Relaxed structures: In5N2PAs2

Films of In5N2PAs2 with (11-20) faces were cut to different thicknesses. Each has the bulk's composition, and bare surfaces. Indices refer to the conventional cell of the ordered crystal (R3m). The in-plane lattice was held at the bulk's, and all atoms relaxed.

The (11-20) surface of In5N2PAs2 (R3m), 3.9 Å film, relaxed in r2SCAN:
20
Lattice="16.6091 -0.0123 0 -0.9392 6.7946 0 0 0 14.9684" pbc="T T F"
As 6.432 1.833 5.902
As 9.428 5.075 6.004
P 2.61 5.474 6.068
In 8.648 2.76 6.971
In 11.713 5.62 7.15
In 4.744 6.387 7.078
N -0.276 3.039 7.243
N 13.475 0.707 7.319
In 1.712 3.543 7.42
In 2.182 0.146 7.549
In 15.477 1.174 7.465
In 15.007 4.571 7.503
N 13.006 4.105 7.65
N -0.745 6.436 7.725
In 12.183 2.223 7.819
In 5.213 2.99 7.89
In 8.178 6.157 7.997
P 3.08 2.077 8.9
As 9.898 1.678 8.965
As 5.962 5.23 9.066

The (11-20) surface of In5N2PAs2 (R3m), 3.9 Å film, relaxed in PBEsol:
20
Lattice="16.5998 0.0003 0 -0.9336 6.7538 0 0 0 14.9684" pbc="T T F"
As 6.449 1.808 5.9
As 9.439 5.026 5.985
P 2.615 5.456 6.07
In 8.64 2.744 7.012
In 4.737 6.354 7.111
N -0.276 3.031 7.203
In 11.704 5.599 7.151
N 13.466 0.725 7.281
In 1.709 3.53 7.416
In 15.464 1.186 7.455
In 14.997 4.563 7.513
In 2.176 0.153 7.553
N 13 4.102 7.688
In 12.171 2.222 7.817
N -0.743 6.407 7.766
In 5.204 2.977 7.857
In 8.174 6.121 7.956
P 3.082 2.079 8.898
As 9.905 1.649 8.983
As 5.982 5.185 9.068

The (11-20) surface of In5N2PAs2 (R3m), 5.9 Å film, relaxed in r2SCAN:
30
Lattice="16.6091 -0.0123 0 -0.9392 6.7946 0 0 0 16.9367" pbc="T T F"
As 6.239 2.13 5.975
As 9.612 4.968 6.019
P 2.091 6.061 6.115
In 8.746 2.577 6.57
In 4.529 6.52 6.608
In 1.463 3.725 6.731
N 13.576 0.586 6.814
N 16.07 3.158 6.79
In 12.056 5.365 6.921
In 15.582 1.126 6.956
In 2.149 0.029 8.468
As 10.098 1.388 8.468
In 12.715 1.793 8.468
P 2.873 2.478 8.468
In 5.433 2.774 8.468
N 13.023 4.053 8.468
In 15.205 4.337 8.468
As 5.979 5.337 8.468
In 8.665 5.619 8.468
N 15.646 6.563 8.468
In 15.582 1.126 9.981
In 12.056 5.365 10.016
N 13.576 0.586 10.123
N 16.07 3.158 10.147
In 1.463 3.725 10.206
In 4.529 6.52 10.329
In 8.746 2.577 10.367
P 2.091 6.061 10.821
As 9.612 4.968 10.918
As 6.239 2.13 10.962

The (11-20) surface of In5N2PAs2 (R3m), 5.9 Å film, relaxed in PBEsol:
30
Lattice="16.5998 0.0003 0 -0.9336 6.7538 0 0 0 16.9367" pbc="T T F"
As 6.236 2.131 5.98
As 9.608 4.948 6.02
P 2.094 6.042 6.122
In 8.74 2.564 6.593
In 4.527 6.487 6.634
N 13.565 0.599 6.798
N 16.061 3.165 6.776
In 1.466 3.714 6.752
In 12.048 5.341 6.932
In 15.57 1.139 6.967
In 2.148 0.024 8.468
As 10.102 1.366 8.468
In 12.713 1.786 8.468
P 2.882 2.461 8.468
In 5.439 2.737 8.468
N 13.022 4.03 8.468
In 15.202 4.324 8.468
As 5.991 5.295 8.468
In 8.675 5.559 8.468
N 15.642 6.537 8.468
In 15.57 1.139 9.97
In 12.048 5.341 10.005
N 13.565 0.599 10.138
N 16.061 3.165 10.161
In 1.466 3.714 10.184
In 8.74 2.564 10.344
In 4.527 6.487 10.302
P 2.094 6.042 10.815
As 9.608 4.948 10.917
As 6.236 2.131 10.957

The (11-20) surface of In5N2PAs2 (R3m), 7.9 Å film, relaxed in r2SCAN:
40
Lattice="16.6091 -0.0123 0 -0.9392 6.7946 0 0 0 18.9051" pbc="T T F"
As 6.26 2.123 5.804
As 9.696 4.989 5.87
P 2.027 6.035 6.013
In 8.727 2.67 6.576
In 4.443 6.579 6.581
In 1.465 3.743 6.822
N 16.084 3.133 6.948
N 13.57 0.581 7.049
In 11.991 5.371 7.123
In 15.572 1.119 7.211
In 8.52 5.773 8.119
In 5.37 2.851 8.204
In 2.119 0.035 8.332
As 5.91 5.392 8.385
As 10.027 1.488 8.495
In 12.661 1.859 8.489
P 2.847 2.463 8.477
N 13.017 4.097 8.545
In 15.199 4.344 8.477
N 15.636 6.558 8.573
N 16.106 3.16 10.332
N 13.487 0.699 10.36
In 15.669 0.947 10.428
As 9.557 4.885 10.41
In 12.192 5.256 10.416
P 2.378 5.86 10.428
As 6.38 1.994 10.521
In 1.65 3.432 10.573
In 4.9 6.249 10.701
In 8.989 2.376 10.786
In 15.102 4.516 11.694
In 12.461 1.974 11.782
N 13.101 3.979 11.856
N 15.614 6.531 11.957
In 1.934 0.346 12.083
In 4.913 3.182 12.324
In 8.257 6.067 12.329
P 2.497 2.638 12.892
As 10.165 1.592 13.036
As 5.791 5.52 13.101

The (11-20) surface of In5N2PAs2 (R3m), 7.9 Å film, relaxed in PBEsol:
40
Lattice="16.5998 0.0003 0 -0.9336 6.7538 0 0 0 18.9051" pbc="T T F"
As 6.265 2.117 5.806
As 9.699 4.963 5.865
P 2.028 6.013 6.021
In 8.721 2.66 6.611
In 4.436 6.551 6.614
N 16.076 3.138 6.939
In 1.471 3.731 6.854
N 13.558 0.595 7.039
In 11.979 5.347 7.14
In 15.558 1.131 7.229
In 8.517 5.733 8.105
In 5.372 2.829 8.2
In 2.117 0.036 8.335
As 5.915 5.361 8.398
As 10.024 1.477 8.52
In 12.655 1.851 8.5
P 2.858 2.45 8.492
N 13.016 4.075 8.549
In 15.195 4.329 8.483
N 15.634 6.531 8.579
N 16.1 3.154 10.326
N 13.483 0.698 10.357
In 15.662 0.952 10.423
As 9.557 4.854 10.385
In 12.189 5.228 10.405
P 2.391 5.827 10.414
As 6.382 1.984 10.507
In 1.65 3.413 10.57
In 4.905 6.206 10.705
In 8.984 2.356 10.8
In 15.091 4.508 11.676
In 12.446 1.97 11.765
N 13.091 3.971 11.866
N 15.609 6.515 11.966
In 1.938 0.355 12.051
In 4.902 3.174 12.291
In 8.254 6.037 12.294
P 2.495 2.636 12.884
As 10.166 1.586 13.04
As 5.798 5.494 13.099
